Relaxed structures: In7GaP4As4

One point defect at a time was put into In7GaP4As4: P vacancy (site 1 of 4); P interstitial. The perfect cell has 48 atoms. Its lattice was held, and the atoms relaxed.

In7GaP4As4 (R3m), relaxed in r2SCAN:
{"group": "R3m", "cell": {"a": 4.209, "c": 82.579}, "sites": [["As", "3a", 0, 0, 0.126], ["As", "3a", 0, 0, 0.5026], ["As", "3a", 0, 0, 0.7493], ["As", "3a", 0, 0, 0.8747], ["Ga", "3a", 0, 0, 0.5323], ["In", "3a", 0, 0, 0.0301], ["In", "3a", 0, 0, 0.1579], ["In", "3a", 0, 0, 0.2812], ["In", "3a", 0, 0, 0.4045], ["In", "3a", 0, 0, 0.6557], ["In", "3a", 0, 0, 0.7812], ["In", "3a", 0, 0, 0.9068], ["P", "3a", 0, 0, 0.2502], ["P", "3a", 0, 0, 0.3736], ["P", "3a", 0, 0, 0.6247], ["P", "3a", 0, 0, 0.9991]]}

In7GaP4As4 (R3m), relaxed in PBEsol:
{"group": "R3m", "cell": {"a": 4.193, "c": 82.241}, "sites": [["As", "3a", 0, 0, 0.1252], ["As", "3a", 0, 0, 0.2508], ["As", "3a", 0, 0, 0.4973], ["As", "3a", 0, 0, 0.874], ["Ga", "3a", 0, 0, 0.4674], ["In", "3a", 0, 0, 0.0931], ["In", "3a", 0, 0, 0.2189], ["In", "3a", 0, 0, 0.3444], ["In", "3a", 0, 0, 0.5957], ["In", "3a", 0, 0, 0.7187], ["In", "3a", 0, 0, 0.8421], ["In", "3a", 0, 0, 0.97], ["P", "3a", 0, 0, 0.0009], ["P", "3a", 0, 0, 0.3753], ["P", "3a", 0, 0, 0.6266], ["P", "3a", 0, 0, 0.7497]]}

In7GaP4As4 (R3m), relaxed in r2SCAN+D3(BJ):
{"group": "R3m", "cell": {"a": 4.189, "c": 82.203}, "sites": [["As", "3a", 0, 0, 0.1254], ["As", "3a", 0, 0, 0.2506], ["As", "3a", 0, 0, 0.4974], ["As", "3a", 0, 0, 0.874], ["Ga", "3a", 0, 0, 0.4677], ["In", "3a", 0, 0, 0.0933], ["In", "3a", 0, 0, 0.2188], ["In", "3a", 0, 0, 0.3443], ["In", "3a", 0, 0, 0.5955], ["In", "3a", 0, 0, 0.7188], ["In", "3a", 0, 0, 0.8421], ["In", "3a", 0, 0, 0.9699], ["P", "3a", 0, 0, 0.0009], ["P", "3a", 0, 0, 0.3753], ["P", "3a", 0, 0, 0.6264], ["P", "3a", 0, 0, 0.7498]]}

A neutral P vacancy (site 1 of 4) in In7GaP4As4 (R3m), 48-atom cell, spin-polarized, relaxed in r2SCAN:
47
Lattice="0 -7.2909 0 -6.3141 3.6454 0 2.1047 -1.2151 -27.5262" pbc="T T T"
P 0.006 -4.861 -27.451
P -2.101 -1.22 -27.451
In -4.206 -2.595 -26.772
In 0.144 -2.351 -26.772
In -2.222 1.283 -26.755
P -4.204 -2.468 -24.183
P 0.036 -2.416 -24.183
P -2.126 1.227 -24.172
In -2.089 -3.641 -23.319
In -4.205 -0.015 -23.319
In 0 0 -23.314
P -2.092 -3.642 -20.743
P -4.206 -0.013 -20.743
P -0.004 0.003 -20.74
In 0.003 -4.862 -19.873
In -2.102 -1.217 -19.873
In -4.205 2.428 -19.898
As 0.001 -4.86 -17.207
As -2.104 -1.216 -17.207
As -4.207 2.429 -17.222
Ga -4.21 -2.434 -16.453
Ga 0.003 -2.428 -16.453
Ga -2.104 1.215 -16.452
As -4.212 -2.433 -13.983
As 0.001 -2.427 -13.983
As -2.104 1.215 -13.983
In -2.105 -3.645 -13.027
In -4.21 0 -13.027
In -0.001 0.001 -13.012
As -2.107 -3.644 -10.375
As -4.212 0.001 -10.375
As -0.004 0.003 -10.355
In -0.003 -4.851 -9.401
In -2.114 -1.217 -9.401
In -4.207 2.429 -9.404
As -4.189 2.419 -6.751
As -0.005 -4.826 -6.749
As -2.137 -1.228 -6.749
In -4.255 -2.451 -5.78
In -0.005 -2.381 -5.78
In -2.071 1.196 -5.785
P -4.271 -2.457 -3.206
P -0.007 -2.364 -3.206
P -2.061 1.19 -3.212
In -2.112 -3.642 -2.466
In -4.216 0.004 -2.466
In -0.013 0.007 -2.082

A neutral P vacancy (site 1 of 4) in In7GaP4As4 (R3m), 48-atom cell, spin-polarized, relaxed in PBEsol:
47
Lattice="0 -7.2625 0 -6.2895 3.6312 0 2.0965 -1.2104 -27.4135" pbc="T T T"
P 0.01 -4.846 -27.343
P -2.088 -1.217 -27.343
In -4.182 -2.597 -26.674
In 0.158 -2.342 -26.674
In -2.193 1.266 -26.634
P -4.191 -2.457 -24.098
P 0.032 -2.405 -24.098
P -2.122 1.225 -24.07
In -2.086 -3.621 -23.23
In -4.197 -0.015 -23.23
In 0 0 -23.225
P -2.086 -3.625 -20.667
P -4.193 -0.012 -20.667
P -0.008 0.005 -20.663
In 0 -4.841 -19.798
In -2.097 -1.211 -19.798
In -4.191 2.42 -19.826
As -4.192 2.42 -17.16
As 0 -4.841 -17.143
As -2.098 -1.211 -17.143
Ga -4.195 -2.424 -16.399
Ga 0.002 -2.418 -16.399
Ga -2.097 1.211 -16.398
As -4.196 -2.424 -13.93
As 0.001 -2.416 -13.93
As -2.095 1.21 -13.93
In -2.096 -3.631 -12.974
In -4.193 -0.001 -12.974
In -0.001 0.001 -12.955
As -2.098 -3.631 -10.331
As -4.194 0.001 -10.331
As -0.004 0.002 -10.306
In -0.001 -4.831 -9.355
In -2.106 -1.215 -9.355
In -4.189 2.418 -9.358
As -0.002 -4.802 -6.711
As -2.132 -1.228 -6.711
As -4.166 2.405 -6.713
In -4.244 -2.446 -5.741
In -0.004 -2.364 -5.741
In -2.055 1.186 -5.749
P -4.265 -2.452 -3.177
P -0.01 -2.343 -3.177
P -2.047 1.182 -3.188
In -2.107 -3.627 -2.462
In -4.201 0.007 -2.462
In -0.019 0.011 -2.026

A neutral P vacancy (site 1 of 4) in In7GaP4As4 (R3m), 48-atom cell, spin-polarized, relaxed in r2SCAN+D3(BJ):
47
Lattice="0 -7.2562 0 -6.2841 3.6281 0 2.0947 -1.2094 -27.4011" pbc="T T T"
P 0.003 -4.84 -27.325
P -2.091 -1.211 -27.325
In -4.185 -2.593 -26.664
In 0.153 -2.335 -26.664
In -2.234 1.29 -26.652
P -4.187 -2.457 -24.085
P 0.034 -2.402 -24.085
P -2.123 1.225 -24.077
In -2.081 -3.622 -23.222
In -4.188 -0.015 -23.222
In -0.007 0.004 -23.22
P -2.083 -3.623 -20.656
P -4.188 -0.012 -20.656
P -0.008 0.004 -20.654
In 0.002 -4.838 -19.786
In -2.093 -1.21 -19.786
In -4.187 2.417 -19.815
As 0.001 -4.837 -17.132
As -2.095 -1.21 -17.132
As -4.188 2.418 -17.149
Ga -4.19 -2.422 -16.381
Ga 0.003 -2.416 -16.381
Ga -2.094 1.209 -16.381
As -4.192 -2.422 -13.922
As 0.002 -2.415 -13.922
As -2.093 1.208 -13.922
In -2.094 -3.628 -12.966
In -4.189 -0.001 -12.966
In -0.001 0 -12.948
As -2.096 -3.627 -10.327
As -4.19 0 -10.327
As -0.003 0.002 -10.304
In -0.001 -4.828 -9.352
In -2.103 -1.213 -9.352
In -4.184 2.416 -9.354
As -0.002 -4.801 -6.712
As -2.128 -1.226 -6.712
As -4.163 2.403 -6.714
In -4.237 -2.443 -5.742
In -0.002 -2.366 -5.742
In -2.054 1.186 -5.747
P -4.256 -2.453 -3.18
P -0.004 -2.344 -3.18
P -2.038 1.177 -3.186
In -2.099 -3.626 -2.457
In -4.193 0.003 -2.457
In -0.008 0.005 -2.018

A neutral P interstitial in In7GaP4As4 (R3m), 48-atom cell, relaxed in r2SCAN:
49
Lattice="0 -7.2909 0 -6.3141 3.6454 0 2.1047 -1.2151 -27.5262" pbc="T T T"
P -4.211 -4.799 -27.459
P -2.112 -1.153 -27.456
P -0.004 -4.802 -27.446
In -2.112 -6.012 -26.627
In -4.211 -2.368 -26.628
In -0.005 -2.36 -26.644
P -2.123 -5.969 -24.08
P -4.208 -2.323 -24.08
P -0.013 -2.299 -24.103
In -0.008 -7.159 -23.254
In -2.091 -3.534 -23.268
In -4.246 0.116 -23.278
P -0.011 -7.095 -20.707
P -2.081 -3.487 -20.716
P -4.267 0.166 -20.729
In -2.147 -1.038 -19.979
In -4.201 -4.69 -19.945
In -0.011 -4.674 -19.77
P -0.068 -1.612 -17.698
As -3.988 -4.722 -17.279
As -2.381 -1.026 -17.311
As 0.024 -5.314 -17.144
Ga -4.091 -2.503 -16.342
Ga -2.197 1.179 -16.337
Ga 0.029 -3.171 -16.111
As -4.148 -2.592 -13.902
As -2.128 1.051 -13.9
As 0.021 -2.664 -13.786
In 0.02 -0.146 -13.055
In -2.115 -3.853 -12.873
In -4.161 -0.208 -12.87
As 0.012 -0.114 -10.406
As -2.099 -3.757 -10.275
As -4.19 -0.112 -10.272
In 0.011 -4.997 -9.393
In -2.064 -1.308 -9.38
In -4.226 2.338 -9.381
As 0.006 -4.913 -6.776
As -2.092 -1.259 -6.767
As -4.212 2.386 -6.767
In -4.202 -2.469 -5.838
In 0.004 -2.478 -5.833
In -2.101 1.177 -5.837
P -2.106 -6.066 -3.297
P -4.205 -2.421 -3.297
P -0.002 -2.424 -3.294
In 0.002 -7.277 -2.478
In -2.105 -3.634 -2.466
In -4.21 0.014 -2.473

A neutral P interstitial in In7GaP4As4 (R3m), 48-atom cell, relaxed in PBEsol:
49
Lattice="0 -7.2625 0 -6.2895 3.6312 0 2.0965 -1.2104 -27.4135" pbc="T T T"
P -4.193 -4.78 -27.342
P -0.003 -4.783 -27.327
P -2.104 -1.148 -27.338
In -2.102 -5.989 -26.516
In -4.194 -2.36 -26.516
In -0.004 -2.35 -26.534
P -2.112 -5.949 -23.978
P -4.191 -2.318 -23.978
P -0.011 -2.291 -24.003
In -0.006 -7.134 -23.156
In -2.08 -3.523 -23.177
In -4.228 0.112 -23.187
P -0.008 -7.067 -20.617
P -2.068 -3.475 -20.636
P -4.248 0.162 -20.648
In -4.18 -4.674 -19.876
In -2.137 -1.037 -19.903
In -0.008 -4.652 -19.689
P -0.051 -1.603 -17.686
As -3.984 -4.718 -17.215
As -2.359 -1.043 -17.242
As 0.017 -5.33 -17.092
Ga -4.073 -2.5 -16.271
Ga -2.199 1.162 -16.267
Ga 0.032 -3.167 -16.086
As -4.133 -2.575 -13.838
As 0.019 -2.644 -13.756
As -2.125 1.053 -13.836
In 0.017 -0.143 -13.002
In -2.1 -3.827 -12.821
In -4.157 -0.195 -12.815
As 0.01 -0.11 -10.365
As -2.092 -3.736 -10.23
As -4.178 -0.106 -10.225
In 0.008 -4.975 -9.349
In -2.057 -1.297 -9.337
In -4.212 2.335 -9.337
As 0.004 -4.89 -6.741
As -2.085 -1.248 -6.732
As -4.196 2.382 -6.732
In -4.187 -2.455 -5.803
In 0.003 -2.465 -5.799
In -2.094 1.177 -5.802
P -2.098 -6.04 -3.272
P -4.189 -2.408 -3.273
P -0.002 -2.412 -3.271
In 0.002 -7.246 -2.463
In -4.195 0.016 -2.457
In -2.097 -3.618 -2.448

A neutral P interstitial in In7GaP4As4 (R3m), 48-atom cell, relaxed in r2SCAN+D3(BJ):
49
Lattice="0 -7.2562 0 -6.2841 3.6281 0 2.0947 -1.2094 -27.4011" pbc="T T T"
P -4.191 -4.775 -27.333
P -0.004 -4.778 -27.319
P -2.103 -1.146 -27.33
In -2.102 -5.983 -26.504
In -4.192 -2.357 -26.504
In -0.006 -2.348 -26.522
P -2.115 -5.94 -23.968
P -4.188 -2.311 -23.968
P -0.015 -2.285 -23.991
In -2.082 -3.517 -23.159
In -4.228 0.116 -23.171
In -0.009 -7.122 -23.146
P -0.012 -7.051 -20.61
P -2.072 -3.464 -20.618
P -4.251 0.172 -20.633
In -4.183 -4.66 -19.853
In -2.14 -1.025 -19.89
In -0.012 -4.642 -19.67
P -0.071 -1.611 -17.632
As -3.969 -4.712 -17.198
As -2.375 -1.03 -17.233
As 0.025 -5.304 -17.067
Ga -4.069 -2.502 -16.267
Ga -2.186 1.165 -16.263
Ga 0.033 -3.164 -16.046
As -4.124 -2.579 -13.84
As -2.118 1.046 -13.838
As 0.024 -2.649 -13.732
In 0.022 -0.144 -13.001
In -2.1 -3.834 -12.816
In -4.142 -0.206 -12.811
As 0.013 -0.113 -10.366
As -2.087 -3.738 -10.23
As -4.17 -0.111 -10.226
In 0.012 -4.976 -9.351
In -2.051 -1.301 -9.339
In -4.206 2.328 -9.339
As 0.006 -4.89 -6.746
As -2.081 -1.252 -6.737
As -4.191 2.375 -6.737
In -4.181 -2.458 -5.81
In 0.005 -2.467 -5.805
In -2.091 1.172 -5.81
P -2.096 -6.037 -3.28
P -4.185 -2.409 -3.281
P -0.002 -2.413 -3.277
In 0.002 -7.242 -2.466
In -2.095 -3.617 -2.452
In -4.191 0.014 -2.461
